Computed properties of Hf3ZrN4 (P63/mmc)

The starting structure is a calculated one from the Alexandria database (agm006027837).

How was it computed?
r2SCAN: meta-GGA DFT (VASP), gave the structure
SevenNet-0: machine-learned potential, relaxed for itself

Computing times, on virtual CPUs of a shared AMD EPYC server
Method | k-points | One run
r2SCAN (VASP) | 12×12×2 | 3.3 min on 6 CPUs
OFR2 (VASP) | 12×12×2 | 3.8 min on 4 CPUs
SevenNet-0 | n/a | under 1 s on 1 CPU
One run is the wall time to compute the 16-atom cell from scratch, at fixed geometry with those k-points, plus any analysis of its bands, orbitals and charges, which differs between methods.

The density of states is a broadened average over interpolated bands, and can be 20% or more from the value at the Fermi level itself.

Where are the atoms?
data_Hf3ZrN4
_symmetry_space_group_name_H-M 'P63/mmc'
_symmetry_Int_Tables_number 194
_cell_length_a 3.186
_cell_length_b 3.186
_cell_length_c 21.215
_cell_angle_alpha 90
_cell_angle_beta 90
_cell_angle_gamma 120
loop_
_atom_site_label
_atom_site_fract_x
_atom_site_fract_y
_atom_site_fract_z
N1 0 0 0.1818
N2 0.3333 0.6667 0.0629
Zr1 0.3333 0.6667 0.25
Hf1 0 0 0
Hf2 0.6667 0.3333 0.1235

What does the calculation predict?
Method | Formation energy (eV/atom) | Bulk modulus (GPa) | Density of states within 0.4 eV of E_F (states/eV per atom)
r2SCAN | −2.010 | n/a | 0.24
SevenNet-0 | −1.786 | 271 | n/a

What is known of its stability?
At 0 K, SevenNet-0 finds no imaginary vibration in a supercell of 64 atoms.